Crystal record: LaNiSnGe2 (I4mm)

This crystal was modelled from SrNiSnGe2 (I4mm) by replacing Sr by Ca, then replacing Ca by La.

The geometry is from PBEsol (VASP, 520 eV cutoff) under symmetry constraints. Values from the machine-learned potential SevenNet-l3i5 follow a separate relaxation.

Computing times, on virtual CPUs of a shared Intel Xeon server
Method | k-points | One run
PBEsol (VASP) | 8×8×8 | not given
r2SCAN (VASP) | 8×8×8 | not given
rMS-RPBEl (VASP) | 8×8×8 | not given
SevenNet-l3i5 | n/a | under 1 s on 1 CPU
PBEsol+DMFT (w2dynamics) | 10×10×10 | 4.5 min on 8 CPUs
One run is the wall time to compute the 5-atom cell from scratch, at fixed geometry with those k-points, plus any analysis of its bands, orbitals and charges, which differs between methods. DMFT's k-points and times are for primitive cells, which can have fewer atoms, and one run covers its bands and all the iterations of its loop.

The properties listed below are for a state with no moment on Ni. The density of states is a broadened average over interpolated bands, and can be 20% or more from the value at the Fermi level itself.

The crystal is tetragonal (I4mm). Its primitive cell in JSON:
{"lattice_angstrom": [[0.0, -4.5147, 0.0], [-4.5147, 0.0, 0.0], [2.2574, -2.2574, -4.9177]], "species": ["Ni", "Ge", "Ge", "La", "Sn"], "fractional": [[0.3367, 0.6633, 0.3266], [0.7588, 0.7412, 0.4823], [0.2588, 0.2412, 0.4823], [0.0109, 0.9891, 0.9782], [0.5888, 0.4112, 0.8224]]}

Property | Method and value
Formation energy (eV/atom) | PBEsol gives −0.613, SevenNet-l3i5 gives −0.587
Volume per atom (Å³) | PBEsol gives 20.05, SevenNet-l3i5 gives 21.11
Bulk modulus (GPa) | SevenNet-l3i5 gives 84
Density of states at E_F (states/eV per atom) | PBEsol gives 0.27

It has no band gap in PBEsol. Dynamical mean-field theory (PBEsol+DMFT in w2dynamics; U = 8.5 eV and J = 0.93 eV on Ni d; no 4f states) describes the paramagnet at 600 K. Such results depend on U and J. The paramagnet is a Fermi liquid. It has a mass enhancement of 1.0 and no large unscreened d moment.

At 0 K, SevenNet-l3i5 finds no imaginary vibration in a supercell of 40 atoms.